Relaxed structures: Co2NiSi3

The outermost plane of Co on both faces of a (11-20) film of Co2NiSi3 was replaced by Mn, Pd or Ir. The film has 24 atoms in its cell. They relaxed, at the in-plane lattice that an earlier step gave it.

A (11-20) film of Co2NiSi3, about 8 Å thick ({110} on the underlying cubic axes), relaxed in PBEsol:
24
Lattice="4.7937 0 0 0 6.7609 0 0 0 18.8551" pbc="T T F"
Si 4.01 1.093 6.42
Si 0.784 5.668 6.42
Si 2.397 3.38 6.456
Co 1.623 1.147 6.624
Ni 0 3.38 6.589
Co 3.171 5.614 6.624
Si 2.397 0 8.431
Si 0.795 2.247 8.438
Si 3.999 4.514 8.438
Ni 0 0 8.485
Co 3.174 2.285 8.496
Co 1.62 4.476 8.496
Co 1.62 1.095 10.36
Si 3.999 1.133 10.417
Ni 0 3.38 10.37
Si 2.397 3.38 10.424
Si 0.795 5.627 10.417
Co 3.174 5.666 10.36
Co 3.171 2.233 12.231
Co 1.623 4.528 12.231
Ni 0 0 12.266
Si 2.397 0 12.399
Si 0.784 2.288 12.435
Si 4.01 4.473 12.435

A (11-20) film of Co2NiSi3, about 8 Å thick ({110} on the underlying cubic axes), with Mn for the outermost Co, relaxed in PBEsol:
24
Lattice="4.7937 0 0 0 6.7609 0 0 0 19.0171" pbc="T T F"
Si 3.998 1.11 6.425
Si 0.796 5.651 6.425
Si 2.397 3.38 6.467
Mn 1.607 1.172 6.687
Ni 0 3.38 6.665
Mn 3.187 5.589 6.687
Si 2.397 0 8.502
Si 0.82 2.254 8.518
Si 3.974 4.507 8.518
Ni 0 0 8.57
Co 3.211 2.295 8.612
Co 1.583 4.466 8.612
Co 1.583 1.086 10.405
Ni 0 3.38 10.447
Co 3.211 5.675 10.405
Si 3.974 1.126 10.499
Si 2.397 3.38 10.515
Si 0.82 5.635 10.499
Mn 3.187 2.209 12.33
Mn 1.607 4.552 12.33
Ni 0 0 12.352
Si 2.397 0 12.55
Si 0.796 2.27 12.592
Si 3.998 4.491 12.592

A (11-20) film of Co2NiSi3, about 8 Å thick ({110} on the underlying cubic axes), with Pd for the outermost Co, relaxed in PBEsol:
24
Lattice="4.7937 0 0 0 6.7609 0 0 0 19.0171" pbc="T T F"
Pd 1.301 1.001 6.14
Pd 3.493 5.76 6.14
Si 3.729 1.346 6.446
Si 1.064 5.415 6.446
Si 2.397 3.38 6.502
Ni 0 3.38 6.721
Si 2.397 0 8.418
Ni 0 0 8.521
Si 0.826 2.238 8.541
Si 3.967 4.523 8.541
Co 3.223 2.311 8.625
Co 1.571 4.45 8.625
Co 1.571 1.07 10.392
Co 3.223 5.691 10.392
Si 3.967 1.143 10.477
Ni 0 3.38 10.496
Si 0.826 5.618 10.477
Si 2.397 3.38 10.599
Ni 0 0 12.296
Si 2.397 0 12.515
Si 1.064 2.034 12.571
Si 3.729 4.726 12.571
Pd 3.493 2.379 12.877
Pd 1.301 4.381 12.877

A (11-20) film of Co2NiSi3, about 8 Å thick ({110} on the underlying cubic axes), with Ir for the outermost Co, relaxed in PBEsol:
24
Lattice="4.7937 0 0 0 6.7609 0 0 0 19.0171" pbc="T T F"
Si 4.028 1.165 6.212
Si 0.766 5.596 6.212
Ir 1.623 1.159 6.53
Si 2.397 3.38 6.546
Ir 3.17 5.601 6.53
Ni 0 3.38 6.703
Ni 0 0 8.375
Si 2.397 0 8.549
Si 0.762 2.263 8.588
Co 3.17 2.277 8.573
Co 1.624 4.484 8.573
Si 4.032 4.498 8.588
Co 1.624 1.104 10.444
Si 4.032 1.117 10.429
Si 0.762 5.644 10.429
Co 3.17 5.657 10.444
Si 2.397 3.38 10.469
Ni 0 3.38 10.642
Ni 0 0 12.314
Si 2.397 0 12.471
Ir 3.17 2.221 12.487
Ir 1.623 4.54 12.487
Si 0.766 2.216 12.805
Si 4.028 4.545 12.805
